Relaxed structures: PdCdO3

Films of PdCdO3 with (010) faces were cut to different thicknesses. Each has the bulk's composition, and bare surfaces. Indices refer to the conventional cell of the ordered crystal (Cc). The in-plane lattice was held at the bulk's, and all atoms relaxed.

The (010) surface of PdCdO3 (Cc), 7.1 Å film, relaxed in PBEsol (VASP):
10
Lattice="5.3636 -0.0141 0 -0.2085 3.4412 0 0 0 18.3871" pbc="T T F"
O 2.597 2.846 6.592
Cd 1.353 1.121 6.945
O -0.068 2.798 6.936
Pd 3.783 3.256 8.028
O 2.426 0.459 8.943
O 5.107 0.451 9.444
Pd 1.102 3.263 10.359
Cd 4.035 1.114 11.442
O 2.614 2.79 11.451
O -0.085 2.853 11.795

The (010) surface of PdCdO3 (Cc), 14.2 Å film, relaxed in PBEsol (VASP):
20
Lattice="5.3636 -0.0141 0 -0.2085 3.4412 0 0 0 25.4972" pbc="T T F"
O 2.604 3.023 6.583
Cd 1.33 1.292 6.937
O -0.083 2.964 6.977
Pd 3.731 3.372 8.07
O 2.351 0.597 8.933
O 5.04 0.294 9.568
Pd 1.118 3.204 10.329
O 2.635 2.615 11.254
Cd 4.093 0.911 11.735
O 0.043 2.678 11.882
O 2.829 0.95 13.615
Cd 1.307 2.638 13.762
O 0.057 0.901 14.243
Pd 3.904 1.476 15.168
O 2.254 2.022 15.929
O 4.928 2.311 16.564
Pd 1.154 1.659 17.427
O 2.703 1.236 18.52
Cd 3.908 3.006 18.56
O 0.027 1.309 18.914

The (010) surface of PdCdO3 (Cc), 21.3 Å film, relaxed in PBEsol (VASP):
30
Lattice="5.3636 -0.0141 0 -0.2085 3.4412 0 0 0 32.6072" pbc="T T F"
O 2.62 3.094 6.58
Cd 1.347 1.364 6.936
O -0.069 3.035 6.976
Pd 3.956 0 8.071
O 2.361 0.653 8.931
O 5.057 0.358 9.57
Pd 1.132 3.256 10.33
O 2.655 2.661 11.237
Cd 4.104 0.954 11.75
O 0.057 2.724 11.877
O 2.8 1.019 13.605
Cd 1.253 2.697 13.786
O 0.014 0.942 14.257
Pd 3.829 1.469 15.192
O 2.151 2.041 15.897
O 4.832 2.033 16.71
Pd 1.147 1.476 17.415
O 2.696 0.935 18.35
Cd 3.935 2.69 18.821
O 0.118 1.026 19.003
O 2.739 2.716 20.73
Cd 1.422 0.961 20.857
O -0.027 2.668 21.37
Pd 3.814 3.249 22.278
O 2.375 0.365 23.037
O 5.043 0.646 23.676
Pd 1.274 0.007 24.536
O 2.613 3.028 25.631
Cd 4.029 1.357 25.671
O -0.061 3.101 26.027
